Relaxed structures: HfW4O12

In HfW4O12, one W atom in 16 was replaced by Nb or Mo. All runs used one cell of 68 atoms, in which the atoms and the lattice relaxed.

HfW4O12 (I4/mmm), relaxed in r2SCAN:
{"group": "I4/mmm", "cell": {"a": 7.606, "c": 7.282}, "sites": [["Hf", "2a", 0, 0, 0], ["O", "8h", 0.2011, 0.2011, 0.5], ["O", "16n", 0, 0.2413, 0.1851], ["W", "8f", 0.25, 0.25, 0.25]]}

HfW4O12 (I4/mmm), relaxed in PBEsol:
{"group": "I4/mmm", "cell": {"a": 7.593, "c": 7.272}, "sites": [["Hf", "2a", 0, 0, 0], ["O", "8h", 0.2007, 0.2007, 0.5], ["O", "16n", 0, 0.2419, 0.1852], ["W", "8f", 0.25, 0.25, 0.25]]}

HfW4O12 (I4/mmm), relaxed in HSE06:
{"group": "I4/mmm", "cell": {"a": 7.592, "c": 7.268}, "sites": [["Hf", "2a", 0, 0, 0], ["O", "8h", 0.2031, 0.2031, 0.5], ["O", "16n", 0, 0.2412, 0.1872], ["W", "8f", 0.25, 0.25, 0.25]]}

Nb substituting for W in HfW4O12 (I4/mmm), 1 in 16, relaxed in r2SCAN:
{"group": "C2/m", "cell": {"a": 18.11, "b": 10.748, "c": 10.781, "beta": 126.39}, "sites": [["Hf", "4i", 0.1224, 0.5, 0.8718], ["Hf", "4i", 0.1275, 0, 0.3785], ["Nb", "2d", 0, 0.5, 0.5], ["O", "4i", 0.1249, 0.5, 0.1732], ["O", "4i", 0.1249, 0, 0.6732], ["O", "4i", 0.1253, 0, 0.0769], ["O", "4i", 0.1275, 0.5, 0.5748], ["O", "8j", 0.0318, 0.1208, 0.1601], ["O", "8j", 0.0319, 0.1209, 0.4022], ["O", "8j", 0.0323, 0.3789, 0.9033], ["O", "8j", 0.036, 0.3794, 0.6689], ["O", "8j", 0.1249, 0.2984, 0.3753], ["O", "8j", 0.1252, 0.2004, 0.8765], ["O", "8j", 0.2164, 0.1208, 0.3462], ["O", "8j", 0.2175, 0.1201, 0.588], ["O", "8j", 0.2182, 0.3788, 0.0894], ["O", "8j", 0.2183, 0.3792, 0.8476], ["W", "2a", 0, 0, 0], ["W", "2b", 0, 0.5, 0], ["W", "2c", 0, 0, 0.5], ["W", "4e", 0.25, 0.25, 0], ["W", "4f", 0.25, 0.25, 0.5], ["W", "4i", 0.2497, 0.5, 0.2484], ["W", "4i", 0.2499, 0.5, 0.7511], ["W", "8j", 0, 0.2482, 0.2487]]}

Nb substituting for W in HfW4O12 (I4/mmm), 1 in 16, relaxed in PBEsol:
{"group": "C2/m", "cell": {"a": 18.076, "b": 10.729, "c": 10.76, "beta": 126.4}, "sites": [["Hf", "4i", 0.1228, 0.5, 0.8721], ["Hf", "4i", 0.1268, 0, 0.3775], ["Nb", "2d", 0, 0.5, 0.5], ["O", "4i", 0.1249, 0.5, 0.1739], ["O", "4i", 0.1249, 0, 0.6738], ["O", "4i", 0.1253, 0, 0.0763], ["O", "4i", 0.1273, 0.5, 0.5738], ["O", "8j", 0.0319, 0.1213, 0.4028], ["O", "8j", 0.032, 0.121, 0.1601], ["O", "8j", 0.0323, 0.3785, 0.9038], ["O", "8j", 0.036, 0.3789, 0.6684], ["O", "8j", 0.1249, 0.2992, 0.3754], ["O", "8j", 0.1252, 0.1997, 0.8765], ["O", "8j", 0.2165, 0.1212, 0.3457], ["O", "8j", 0.2176, 0.1206, 0.5885], ["O", "8j", 0.2181, 0.3785, 0.0896], ["O", "8j", 0.2182, 0.3788, 0.8471], ["W", "2a", 0, 0, 0], ["W", "2b", 0, 0.5, 0], ["W", "2c", 0, 0, 0.5], ["W", "4e", 0.25, 0.25, 0], ["W", "4f", 0.25, 0.25, 0.5], ["W", "4i", 0.2498, 0.5, 0.2488], ["W", "4i", 0.2498, 0.5, 0.7507], ["W", "8j", 0, 0.2487, 0.7511]]}

Nb substituting for W in HfW4O12 (I4/mmm), 1 in 16, relaxed in HSE06:
{"group": "C2/m", "cell": {"a": 18.072, "b": 10.729, "c": 10.761, "beta": 126.38}, "sites": [["Hf", "4i", 0.122, 0.5, 0.8714], ["Hf", "4i", 0.128, 0, 0.3797], ["Nb", "2d", 0, 0.5, 0.5], ["O", "4i", 0.1248, 0.5, 0.171], ["O", "4i", 0.125, 0, 0.6713], ["O", "4i", 0.1256, 0, 0.0795], ["O", "4i", 0.1273, 0.5, 0.5765], ["O", "8j", 0.0305, 0.1208, 0.1589], ["O", "8j", 0.031, 0.1211, 0.4015], ["O", "8j", 0.0312, 0.3788, 0.902], ["O", "8j", 0.0352, 0.3798, 0.668], ["O", "8j", 0.125, 0.2965, 0.3755], ["O", "8j", 0.1251, 0.2024, 0.8765], ["O", "8j", 0.2173, 0.1209, 0.3471], ["O", "8j", 0.2186, 0.12, 0.5892], ["O", "8j", 0.2192, 0.3788, 0.0904], ["O", "8j", 0.2192, 0.3791, 0.8485], ["W", "2a", 0, 0, 0], ["W", "2b", 0, 0.5, 0], ["W", "2c", 0, 0, 0.5], ["W", "4e", 0.25, 0.25, 0], ["W", "4f", 0.25, 0.25, 0.5], ["W", "4i", 0.2497, 0.5, 0.248], ["W", "4i", 0.25, 0, 0.2487], ["W", "8j", 0.0001, 0.2479, 0.2487]]}

Mo substituting for W in HfW4O12 (I4/mmm), 1 in 16, relaxed in r2SCAN:
{"group": "C2/m", "cell": {"a": 18.1, "b": 10.747, "c": 10.764, "beta": 126.41}, "sites": [["Hf", "4i", 0.1234, 0, 0.377], ["Hf", "4i", 0.1243, 0.5, 0.8752], ["Mo", "2c", 0, 0, 0.5], ["O", "4i", 0.1239, 0.5, 0.1735], ["O", "4i", 0.125, 0.5, 0.5764], ["O", "4i", 0.1251, 0, 0.0763], ["O", "4i", 0.1269, 0, 0.6749], ["O", "8j", 0.0323, 0.3795, 0.6618], ["O", "8j", 0.0323, 0.1207, 0.161], ["O", "8j", 0.0324, 0.1219, 0.4007], ["O", "8j", 0.0333, 0.3795, 0.9038], ["O", "8j", 0.1251, 0.2995, 0.3739], ["O", "8j", 0.1251, 0.2013, 0.8749], ["O", "8j", 0.2171, 0.1208, 0.5874], ["O", "8j", 0.2172, 0.3792, 0.0877], ["O", "8j", 0.2177, 0.3794, 0.8469], ["O", "8j", 0.2178, 0.1209, 0.3471], ["W", "2a", 0, 0, 0], ["W", "2b", 0, 0.5, 0], ["W", "2d", 0, 0.5, 0.5], ["W", "4e", 0.25, 0.25, 0], ["W", "4f", 0.25, 0.25, 0.5], ["W", "4i", 0.2487, 0, 0.75], ["W", "4i", 0.2497, 0, 0.2501], ["W", "8j", 0.0005, 0.2493, 0.2509]]}

Mo substituting for W in HfW4O12 (I4/mmm), 1 in 16, relaxed in PBEsol:
{"group": "C2/m", "cell": {"a": 18.065, "b": 10.732, "c": 10.741, "beta": 126.4}, "sites": [["Hf", "4i", 0.123, 0, 0.3768], ["Hf", "4i", 0.1247, 0.5, 0.8753], ["Mo", "2c", 0, 0, 0.5], ["O", "4i", 0.1243, 0.5, 0.1742], ["O", "4i", 0.125, 0.5, 0.5758], ["O", "4i", 0.125, 0, 0.0757], ["O", "4i", 0.1263, 0, 0.6748], ["O", "8j", 0.0323, 0.379, 0.6615], ["O", "8j", 0.0324, 0.122, 0.4015], ["O", "8j", 0.0324, 0.121, 0.1609], ["O", "8j", 0.0331, 0.3791, 0.904], ["O", "8j", 0.1251, 0.2999, 0.3741], ["O", "8j", 0.1251, 0.2007, 0.875], ["O", "8j", 0.2172, 0.121, 0.5878], ["O", "8j", 0.2173, 0.3789, 0.0882], ["O", "8j", 0.2176, 0.3791, 0.8465], ["O", "8j", 0.2178, 0.1212, 0.3468], ["W", "2a", 0, 0, 0], ["W", "2b", 0, 0.5, 0], ["W", "2d", 0, 0.5, 0.5], ["W", "4e", 0.25, 0.25, 0], ["W", "4f", 0.25, 0.25, 0.5], ["W", "4i", 0.2489, 0, 0.7499], ["W", "4i", 0.2498, 0, 0.2504], ["W", "8j", 0.0004, 0.2495, 0.2507]]}

Mo substituting for W in HfW4O12 (I4/mmm), 1 in 16, relaxed in HSE06:
{"group": "C2/m", "cell": {"a": 18.058, "b": 10.729, "c": 10.744, "beta": 126.36}, "sites": [["Hf", "4i", 0.1235, 0.5, 0.8755], ["Hf", "4i", 0.124, 0, 0.3767], ["Mo", "2c", 0, 0, 0.5], ["O", "4i", 0.1231, 0.5, 0.1713], ["O", "4i", 0.125, 0.5, 0.5787], ["O", "4i", 0.125, 0, 0.0784], ["O", "4i", 0.1278, 0, 0.6733], ["O", "8j", 0.0304, 0.1225, 0.3989], ["O", "8j", 0.0312, 0.3796, 0.6604], ["O", "8j", 0.0312, 0.1204, 0.1601], ["O", "8j", 0.0331, 0.3793, 0.903], ["O", "8j", 0.1252, 0.2976, 0.3737], ["O", "8j", 0.1253, 0.2034, 0.8747], ["O", "8j", 0.2178, 0.121, 0.5878], ["O", "8j", 0.2181, 0.3791, 0.0887], ["O", "8j", 0.2187, 0.1206, 0.348], ["O", "8j", 0.2189, 0.3793, 0.8479], ["W", "2a", 0, 0, 0], ["W", "2b", 0, 0.5, 0], ["W", "2d", 0, 0.5, 0.5], ["W", "4e", 0.25, 0.25, 0], ["W", "4f", 0.25, 0.25, 0.5], ["W", "4i", 0.2479, 0, 0.7499], ["W", "4i", 0.2498, 0, 0.2496], ["W", "8j", 0.0008, 0.2488, 0.2519]]}
